Relaxed structures: RbLiBa2Cl6

In RbLiBa2Cl6 at 3 GPa, every Ba atom was replaced by Ge, Sr or Cd. Each began in the structure of RbLiBa2Cl6, and the atoms and the lattice relaxed at 3 GPa within its symmetry.

RbLiBa2Cl6 (P4/mmm), at 3 GPa, relaxed in PBE (GPAW):
{"group": "P4/mmm", "cell": {"a": 5.744, "c": 11.508}, "sites": [["Ba", "2g", 0, 0, 0.2484], ["Cl", "1a", 0, 0, 0], ["Cl", "1b", 0, 0, 0.5], ["Cl", "4i", 0, 0.5, 0.2336], ["Li", "1c", 0.5, 0.5, 0], ["Rb", "1d", 0.5, 0.5, 0.5]]}

RbLiGe2Cl6 (P4/mmm), at 3 GPa, relaxed in PBE (GPAW):
{"group": "P4/mmm", "cell": {"a": 5.071, "c": 10.185}, "sites": [["Cl", "1a", 0, 0, 0], ["Cl", "1b", 0, 0, 0.5], ["Cl", "4i", 0, 0.5, 0.2362], ["Ge", "2g", 0, 0, 0.2457], ["Li", "1c", 0.5, 0.5, 0], ["Rb", "1d", 0.5, 0.5, 0.5]]}

RbLiCd2Cl6 (P4/mmm), at 3 GPa, relaxed in PBE (GPAW):
{"group": "P4/mmm", "cell": {"a": 5.093, "c": 10.172}, "sites": [["Cd", "2g", 0, 0, 0.249], ["Cl", "1a", 0, 0, 0], ["Cl", "1b", 0, 0, 0.5], ["Cl", "4i", 0, 0.5, 0.2378], ["Li", "1c", 0.5, 0.5, 0], ["Rb", "1d", 0.5, 0.5, 0.5]]}
